Relaxed structures: ScSi2TaO8

One point defect at a time was put into ScSi2TaO8: O vacancy (site 2 of 2); Ta-on-Si antisite (site 1 of 2); O interstitial. The perfect cell has 24 atoms. Its lattice was held, and the atoms relaxed.

A neutral O vacancy (site 2 of 2) in ScSi2TaO8 (I-4), 24-atom cell, relaxed in r2SCAN:
23
Lattice="2.3313 -2.3313 -5.1785 2.3313 -2.3313 5.1785 -4.6626 -4.6626 0" pbc="T T T"
O 1.133 -4.024 -3.489
O -1.077 -5.397 -3.44
Sc -0.018 -7.008 -2.563
Si -2.309 -4.67 -2.594
Sc 0.016 -2.367 -2.591
O -3.056 -5.887 -1.768
O 1.615 -5.922 -1.79
O 3.044 -3.457 -1.759
O -1.59 -3.466 -1.724
O -0.825 -5.862 -0.71
O 0.79 -3.418 -0.744
Ta 2.302 -6.944 -0.026
Si -4.648 -4.664 -0.007
Ta 2.335 -2.341 -0.01
Si -0.135 -4.55 0.139
O -3.39 -5.435 0.741
O 1.227 -5.448 0.729
O 3.447 -3.879 0.762
O 1.238 -3.067 1.738
O -1.2 -6.247 1.757
Si 0.013 -2.361 2.58
O -1.544 -5.748 4.421
O 1.541 -3.55 4.403

A neutral O vacancy (site 2 of 2) in ScSi2TaO8 (I-4), 24-atom cell, relaxed in PBEsol:
23
Lattice="2.3311 -2.3311 -5.1488 2.3311 -2.3311 5.1488 -4.6623 -4.6623 0" pbc="T T T"
O 1.131 -4.016 -3.477
O -1.07 -5.405 -3.428
Sc -0.018 -7.005 -2.55
Si -2.308 -4.67 -2.578
Sc 0.016 -2.371 -2.575
O 1.608 -5.931 -1.777
O -3.068 -5.889 -1.75
O -1.58 -3.464 -1.7
O 3.056 -3.452 -1.741
O 0.796 -3.419 -0.754
O -0.829 -5.86 -0.719
Ta 2.296 -6.94 -0.025
Si -4.647 -4.665 -0.006
Ta 2.337 -2.341 -0.012
Si -0.149 -4.537 0.154
O 1.226 -5.451 0.733
O -3.384 -5.438 0.75
O 3.445 -3.874 0.773
O -1.201 -6.234 1.738
O 1.239 -3.079 1.717
Si 0.015 -2.361 2.568
O -1.54 -5.744 4.384
O 1.534 -3.552 4.364

A neutral Ta-on-Si antisite (site 1 of 2) in ScSi2TaO8 (I-4), 24-atom cell, spin-polarized, relaxed in r2SCAN:
24
Lattice="2.3313 -2.3313 -5.1785 2.3313 -2.3313 5.1785 -4.6626 -4.6626 0" pbc="T T T"
O 0.948 -3.871 -3.531
O -1.12 -5.399 -3.428
Si -2.331 -4.663 -2.567
Sc 0 -2.331 -2.576
O 1.523 -6.062 -1.681
O -3.064 -5.869 -1.71
O -1.599 -3.457 -1.71
O 3.139 -3.264 -1.681
O 0.875 -3.532 -0.892
O -0.782 -5.805 -0.773
Ta -2.246 -6.962 0.006
Ta 2.246 -7.026 0.006
Si 0.028 -4.633 -0.004
O 1.189 -5.444 0.788
O 3.474 -3.881 0.788
O -3.581 -5.54 0.869
O -1.082 -3.786 0.869
O 1.384 -3.123 1.647
O -1.212 -6.257 1.751
Sc -2.331 -4.663 2.559
Ta 0 -2.331 2.583
O 1.456 -3.462 4.287
O -1.549 -5.852 4.405
Si 2.303 -2.361 5.174

A neutral Ta-on-Si antisite (site 1 of 2) in ScSi2TaO8 (I-4), 24-atom cell, spin-polarized, relaxed in PBEsol:
24
Lattice="2.3311 -2.3311 -5.1488 2.3311 -2.3311 5.1488 -4.6623 -4.6623 0" pbc="T T T"
O 0.943 -3.86 -3.523
O -1.117 -5.411 -3.417
Si -2.331 -4.662 -2.55
Sc 0 -2.331 -2.565
O 1.517 -6.061 -1.662
O -3.076 -5.871 -1.687
O -1.586 -3.453 -1.687
O 3.145 -3.263 -1.662
O 0.89 -3.529 -0.898
O -0.79 -5.802 -0.783
Ta -2.246 -6.96 0.006
Ta 2.246 -7.027 0.006
Si 0.03 -4.628 -0.006
Si -0.03 -0.034 -0.006
O 1.188 -5.453 0.796
O 3.475 -3.871 0.796
O -3.584 -5.555 0.877
O -1.079 -3.77 0.877
O 1.388 -3.133 1.626
O -1.214 -6.245 1.732
Sc -2.331 -4.662 2.551
Ta 0 -2.331 2.563
O 1.441 -3.465 4.251
O -1.541 -5.854 4.365

A neutral O interstitial in ScSi2TaO8 (I-4), 24-atom cell, relaxed in r2SCAN:
25
Lattice="2.3313 -2.3313 -5.1785 2.3313 -2.3313 5.1785 -4.6626 -4.6626 0" pbc="T T T"
Si 2.286 -2.337 -5.085
O 1.356 -3.784 -3.596
O -1.726 -5.498 -3.282
O -0.41 -4.989 -3.267
Sc -0.09 -6.923 -2.596
O 1.589 -5.852 -1.791
O -1.67 -3.4 -1.758
O 3.051 -3.44 -1.748
O -3.255 -5.946 -1.641
O -0.856 -5.932 -0.754
O 0.754 -3.474 -0.843
Si -0.011 -4.702 -0.058
Ta 2.248 -2.34 -0.01
O 1.208 -5.499 0.688
O -1.194 -3.863 0.685
O 3.329 -3.848 0.705
O -3.4 -5.403 0.766
O 1.196 -3.097 1.695
O -1.4 -6.222 1.792
Sc 2.283 -4.781 2.507
Si 0.041 -2.324 2.57
Si -0.426 -6.852 2.91
O -1.49 -5.882 4.364
O 1.512 -3.501 4.363
Ta 0.116 -4.6 5.113

A neutral O interstitial in ScSi2TaO8 (I-4), 24-atom cell, relaxed in PBEsol:
25
Lattice="2.3311 -2.3311 -5.1488 2.3311 -2.3311 5.1488 -4.6623 -4.6623 0" pbc="T T T"
Si 2.278 -2.355 -5.034
O 1.368 -3.765 -3.599
O -1.717 -5.491 -3.261
O -0.4 -4.972 -3.233
Sc -0.092 -6.916 -2.587
O 1.575 -5.857 -1.773
O -1.664 -3.39 -1.744
O 3.059 -3.434 -1.732
O -3.259 -5.965 -1.634
O 0.757 -3.474 -0.857
O -0.859 -5.935 -0.758
Si -0.012 -4.7 -0.059
Ta 2.252 -2.342 -0.013
O 1.212 -5.502 0.691
O -1.199 -3.855 0.694
O 3.325 -3.844 0.717
O -3.384 -5.408 0.77
O 1.193 -3.11 1.673
O -1.403 -6.216 1.769
Sc 2.278 -4.784 2.494
Si 0.043 -2.326 2.559
Si -0.444 -6.843 2.917
O -1.481 -5.901 4.326
O 1.504 -3.499 4.311
Ta 0.113 -4.596 5.083
